Relaxed structures: Ca2Au2PSb

Films of Ca2Au2PSb with (11-20) faces were cut to different thicknesses. Each has the bulk's composition, and bare surfaces. The in-plane lattice was held at the bulk's, and all atoms relaxed.

The (11-20) surface of Ca2Au2PSb (P3m1), 4.4 Å film, relaxed in PBEsol:
12
Lattice="7.8278 0 0 0 7.7038 0 0 0 15.2238" pbc="T T F"
Sb 1.681 0.812 5.711
Ca 7.609 4.014 6.215
Au 6.974 1.093 6.464
P 6.019 6.353 6.96
Au 1.808 6.417 7.424
Ca 4.142 0.571 7.613
Ca 4.142 4.423 7.611
Au 1.808 2.565 7.8
P 6.019 2.501 8.264
Au 6.974 4.945 8.76
Ca 7.609 0.162 9.009
Sb 1.681 4.664 9.513

The (11-20) surface of Ca2Au2PSb (P3m1), 6.7 Å film, relaxed in PBEsol:
18
Lattice="7.8278 0 0 0 7.7038 0 0 0 17.4475" pbc="T T F"
Sb 1.662 1.451 6.048
Au 3.696 7.42 5.957
Au 7.455 7.421 5.957
P 5.576 6.03 6.291
Ca 3.708 3.912 6.823
Ca 7.442 3.909 6.823
Ca 3.715 0.316 8.724
Ca 7.435 0.317 8.724
Au 1.662 2.454 8.724
P 5.574 2.7 8.724
Sb 1.66 5.325 8.724
Au 5.576 5.641 8.724
Ca 3.708 3.912 10.624
Ca 7.442 3.909 10.625
P 5.576 6.03 11.157
Sb 1.662 1.451 11.4
Au 3.696 7.42 11.49
Au 7.455 7.421 11.491

The (11-20) surface of Ca2Au2PSb (P3m1), 8.9 Å film, relaxed in PBEsol:
24
Lattice="7.8278 0 0 0 7.7038 0 0 0 19.6713" pbc="T T F"
Sb 1.823 1.542 5.786
Au 7.083 0.686 6.651
Ca 0.007 3.984 6.796
Ca 4.184 3.963 6.768
P 6.025 6.126 6.764
Au 1.647 6.809 6.857
Ca 4.163 0.226 7.939
P 6.051 2.354 8.286
Au 1.993 2.377 8.396
Sb 2.3 5.131 8.834
Au 5.611 5.513 9.098
Ca 7.752 7.513 9.251
Ca 7.752 3.661 10.42
Au 5.611 1.661 10.573
Sb 2.3 1.279 10.838
Au 1.993 6.229 11.276
P 6.051 6.206 11.386
Ca 4.163 4.078 11.732
Au 1.647 2.957 12.814
Ca 0.007 0.132 12.876
Ca 4.184 0.112 12.904
P 6.025 2.274 12.908
Au 7.083 4.537 13.021
Sb 1.823 5.394 13.885
